Relaxed structures: Ti3Ta5C4

A uniaxial stress strained Ti3Ta5C4 along [0001]. Positive strain is tensile. The atoms and the rest of the lattice relaxed, so that the only stress is the imposed one.

Ti3Ta5C4 (P3m1), -0.5% uniaxial strain along [0001], relaxed in PBEsol (GPAW):
{"group": "P3m1", "cell": {"a": 3.047, "c": 19.502}, "sites": [["C", "1a", 0, 0, 0.5629], ["C", "1a", 0, 0, 0.9358], ["C", "1c", "2/3", "1/3", 0.0659], ["C", "1c", "2/3", "1/3", 0.4328], ["Ta", "1a", 0, 0, 0.1281], ["Ta", "1b", "1/3", "2/3", 0.2519], ["Ta", "1b", "1/3", "2/3", 0.7495], ["Ta", "1c", "2/3", "1/3", 0.6255], ["Ta", "1c", "2/3", "1/3", 0.8734], ["Ti", "1a", 0, 0, 0.3752], ["Ti", "1b", "1/3", "2/3", 0.0009], ["Ti", "1b", "1/3", "2/3", 0.498]]}

Ti3Ta5C4 (P3m1), -1% uniaxial strain along [0001], relaxed in PBEsol (GPAW):
{"group": "P3m1", "cell": {"a": 3.051, "c": 19.404}, "sites": [["C", "1a", 0, 0, 0.5629], ["C", "1a", 0, 0, 0.9359], ["C", "1c", "2/3", "1/3", 0.066], ["C", "1c", "2/3", "1/3", 0.4326], ["Ta", "1a", 0, 0, 0.1283], ["Ta", "1b", "1/3", "2/3", 0.252], ["Ta", "1b", "1/3", "2/3", 0.7495], ["Ta", "1c", "2/3", "1/3", 0.6255], ["Ta", "1c", "2/3", "1/3", 0.8734], ["Ti", "1a", 0, 0, 0.375], ["Ti", "1b", "1/3", "2/3", 0.001], ["Ti", "1b", "1/3", "2/3", 0.4979]]}

Ti3Ta5C4 (P3m1), -1.5% uniaxial strain along [0001], relaxed in PBEsol (GPAW):
{"group": "P3m1", "cell": {"a": 3.054, "c": 19.306}, "sites": [["C", "1a", 0, 0, 0.5628], ["C", "1a", 0, 0, 0.9359], ["C", "1c", "2/3", "1/3", 0.0662], ["C", "1c", "2/3", "1/3", 0.4324], ["Ta", "1a", 0, 0, 0.1286], ["Ta", "1b", "1/3", "2/3", 0.2522], ["Ta", "1b", "1/3", "2/3", 0.7495], ["Ta", "1c", "2/3", "1/3", 0.6255], ["Ta", "1c", "2/3", "1/3", 0.8733], ["Ti", "1a", 0, 0, 0.3747], ["Ti", "1b", "1/3", "2/3", 0.0011], ["Ti", "1b", "1/3", "2/3", 0.4977]]}

Ti3Ta5C4 (P3m1), -1.5% uniaxial strain along [0001], other dimensions held, relaxed in PBEsol (GPAW):
{"group": "P3m1", "cell": {"a": 3.044, "c": 19.306}, "sites": [["C", "1a", 0, 0, 0.5627], ["C", "1a", 0, 0, 0.936], ["C", "1c", "2/3", "1/3", 0.0662], ["C", "1c", "2/3", "1/3", 0.4324], ["Ta", "1a", 0, 0, 0.1288], ["Ta", "1b", "1/3", "2/3", 0.2523], ["Ta", "1b", "1/3", "2/3", 0.7495], ["Ta", "1c", "2/3", "1/3", 0.6256], ["Ta", "1c", "2/3", "1/3", 0.8732], ["Ti", "1a", 0, 0, 0.3745], ["Ti", "1b", "1/3", "2/3", 0.0011], ["Ti", "1b", "1/3", "2/3", 0.4977]]}
